Relaxed structures: Be4ReGa

In Be4ReGa, one Ga atom in 8 was replaced by Li or Ge. All runs used one cell of 48 atoms, in which the atoms and the lattice relaxed.

Li substituting for Ga in Be4ReGa (F-43m), 1 in 8, relaxed in PBEsol (VASP):
{"group": "F-43m", "cell": {"a": 12.329}, "sites": [["Be", "16e", 0.0607, 0.0607, 0.5607], ["Be", "16e", 0.0609, 0.0609, 0.0609], ["Be", "48h", 0.0607, 0.1891, 0.1891], ["Be", "48h", 0.0609, 0.1889, 0.6889], ["Ga", "4c", 0.25, 0.25, 0.25], ["Ga", "24f", 0, 0, 0.2509], ["Li", "4d", 0.25, 0.25, 0.75], ["Re", "16e", 0.1247, 0.1247, 0.8753], ["Re", "16e", 0.1253, 0.1253, 0.3747]]}

Ge substituting for Ga in Be4ReGa (F-43m), 1 in 8, relaxed in PBEsol (VASP):
{"group": "F-43m", "cell": {"a": 12.339}, "sites": [["Be", "16e", 0.0607, 0.0607, 0.5607], ["Be", "16e", 0.0609, 0.0609, 0.0609], ["Be", "48h", 0.0601, 0.1888, 0.6888], ["Be", "48h", 0.061, 0.189, 0.189], ["Ga", "4c", 0.25, 0.25, 0.25], ["Ga", "24f", 0, 0, 0.2488], ["Ge", "4d", 0.25, 0.25, 0.75], ["Re", "16e", 0.1245, 0.1245, 0.3755], ["Re", "16e", 0.127, 0.127, 0.873]]}
